Relaxed structures: ScSi2TaO8

A uniaxial stress strained ScSi2TaO8 along [001]. Positive strain is tensile. The atoms and the rest of the lattice relaxed, so that the only stress is the imposed one.

ScSi2TaO8 (I-4m2), -2% uniaxial strain along [001], relaxed in PBE (GPAW):
{"group": "I-4m2", "cell": {"a": 6.597, "c": 5.852}, "sites": [["O", "8i", 0, 0.1923, 0.6777], ["O", "8i", 0, 0.3187, 0.0589], ["Sc", "2a", 0, 0, 0], ["Si", "2b", 0, 0, 0.5], ["Si", "2c", 0, 0.5, 0.25], ["Ta", "2d", 0, 0.5, 0.75]]}

ScSi2TaO8 (I-4m2), -1% uniaxial strain along [001], relaxed in PBE (GPAW):
{"group": "I-4m2", "cell": {"a": 6.576, "c": 5.912}, "sites": [["O", "8i", 0, 0.1924, 0.6775], ["O", "8i", 0, 0.3187, 0.0591], ["Sc", "2a", 0, 0, 0], ["Si", "2b", 0, 0, 0.5], ["Si", "2c", 0, 0.5, 0.25], ["Ta", "2d", 0, 0.5, 0.75]]}

ScSi2TaO8 (I-4m2), +1% uniaxial strain along [001], relaxed in PBE (GPAW):
{"group": "I-4m2", "cell": {"a": 6.535, "c": 6.031}, "sites": [["O", "8i", 0, 0.1927, 0.6768], ["O", "8i", 0, 0.3183, 0.06], ["Sc", "2a", 0, 0, 0], ["Si", "2b", 0, 0, 0.5], ["Si", "2c", 0, 0.5, 0.25], ["Ta", "2d", 0, 0.5, 0.75]]}

ScSi2TaO8 (I-4m2), +2% uniaxial strain along [001], relaxed in PBE (GPAW):
{"group": "I-4m2", "cell": {"a": 6.515, "c": 6.091}, "sites": [["O", "8i", 0, 0.193, 0.6762], ["O", "8i", 0, 0.3181, 0.0607], ["Sc", "2a", 0, 0, 0], ["Si", "2b", 0, 0, 0.5], ["Si", "2c", 0, 0.5, 0.25], ["Ta", "2d", 0, 0.5, 0.75]]}

ScSi2TaO8 (I-4m2), +2% uniaxial strain along [001], other dimensions held, relaxed in PBE (GPAW):
{"group": "I-4m2", "cell": {"a": 6.558, "c": 6.091}, "sites": [["O", "8i", 0, 0.1926, 0.6763], ["O", "8i", 0, 0.3188, 0.0602], ["Sc", "2a", 0, 0, 0], ["Si", "2b", 0, 0, 0.5], ["Si", "2c", 0, 0.5, 0.25], ["Ta", "2d", 0, 0.5, 0.75]]}
